Computed properties of KAg2AuO2 (Imm2)

KAg2AuO2 was derived from KLi2AuO2 (I4mm; itself made from KNa2CuO2 by substitution) by rearranging the Li and Au atoms into a pattern of space group Imm2, then replacing Li by Ag.

How was it computed?
The geometry is from PBE (VASP, 520 eV cutoff) under symmetry constraints. Single-point runs followed with r2SCAN+D4 (VASP). Values from the machine-learned potential MACE-MPA-0 follow a separate relaxation.

Computing times, on virtual CPUs of a shared server
Method | k-points | One run
PBE (VASP) | 10×10×10 | 4.5 min on 2 CPUs
r2SCAN+D4 (VASP) | 10×10×10 | 4.9 min on 4 CPUs
MACE-MPA-0 | n/a | under 1 s on 1 CPU
One run is the wall time to compute the 6-atom cell from scratch, at fixed geometry with those k-points, plus any analysis of its bands, orbitals and charges, which differs between methods.

A machine-learned potential finds that this structure, once disturbed, distorts and gains at least 125 meV per atom.

Where are the atoms?
The crystal is orthorhombic (Imm2). Its primitive cell in extended XYZ format, in Å:
6
Lattice="-2.9033 0 2.9032 3.4847 0 3.4848 -0.2907 6.1602 -3.194" pbc="T T T"
Ag 1.742 3.207 1.742
Ag 0 0.158 0
Au -1.452 2.079 1.452
O 0.291 4.287 3.194
O 0 2.349 0
K 0 5.107 0

What does the calculation predict?
Method | Band gap (eV) | Formation energy (eV/atom) | Volume per atom (Å³)
PBE | 0.00 | −0.222 | 20.77
MACE-MPA-0 | n/a | −0.296 | 21.02
r2SCAN+D4 | 0.13 | n/a | n/a

It has no band gap in PBE. Local-orbital vdW-DF-C09 in the program SIESTA has no result, as it relaxes the crystal to another structure.

What is known of its stability?
At 0 K, MACE-MPA-0 finds it unstable, with imaginary vibration at the zone centre (down to 77i cm⁻¹).